BaSrCdLaTe4 (P2/m)

This crystal was modelled from Ba2CaLaTe4 (P2/m) by replacing 50% of the Ba by Sr in an ordered pattern, then replacing Ca by Cd.

Structure relaxed by r2SCAN in our DFT code. Relaxed separately: the hybrid HSE06 (our DFT code), PBEsol (our DFT code) and the machine-learned potential PET-OMat-S.

Computing times, on virtual CPUs of a shared AMD EPYC server
Method | k-points | One run
r2SCAN (our DFT code) | 5×9×5 | 2.2 min on 1 CPU
PBEsol (our DFT code) | 5×9×5 | 78 s on 1 CPU
MS0 (VASP) | 5×9×5 | not given
rSCAN (VASP) | 5×9×5 | not given
HISS (our DFT code) | 4×7×4 | 61 s on 6 CPUs
HSE06 (our DFT code) | 4×7×4 | 71 s on 6 CPUs
PET-OMat-S | n/a | under 1 s on 1 CPU
One run is the wall time to compute the 8-atom cell from scratch, at fixed geometry with those k-points, plus any analysis of its bands, orbitals and charges, which differs between methods.

HSE06 tends to make a metal's bands too wide and its moments too large, so a GGA is often nearer to measurement. The density of states is a broadened average over interpolated bands, and can be 20% or more from the value at the Fermi level itself.

Property | r2SCAN | HSE06 | PBEsol | PET-OMat-S
Formation energy (eV/atom) | −1.537 | −1.487 | −1.282 | −1.307
Volume per atom (Å³) | 36.41 | 36.07 | 34.55 | 37.00
Bulk modulus (GPa) | 34 | 33 | 38 | 31
Density of states at E_F (states/eV per atom) | 0.55 | 0.47 | 0.53 | n/a
Shear modulus (GPa) | 18 | 17 | 18 | 14
Debye temperature from elasticity (K) | 177 | 171 | 176 | 161

It has no band gap in r2SCAN, and the states at the Fermi level are mainly La d and Cd s. It has none in HISS or HSE06 either. r2SCAN+D4+SOC in our DFT code has no result, as its dispersion term jumps near this geometry.

At 0 K, PET-OMat-S finds no imaginary vibration in a supercell of 64 atoms.

data_BaSrCdLaTe4
_symmetry_space_group_name_H-M 'P2/m'
_symmetry_Int_Tables_number 10
_cell_length_a 8.056
_cell_length_b 4.648
_cell_length_c 8.25
_cell_angle_alpha 90
_cell_angle_beta 109.45
_cell_angle_gamma 90
loop_
_atom_site_label
_atom_site_fract_x
_atom_site_fract_y
_atom_site_fract_z
Cd1 0.5 0.5 0
Te1 0.7203 0 0.233
Te2 0.266 0.5 0.246
Sr1 0 0 0
Ba1 0 0.5 0.5
La1 0.5 0 0.5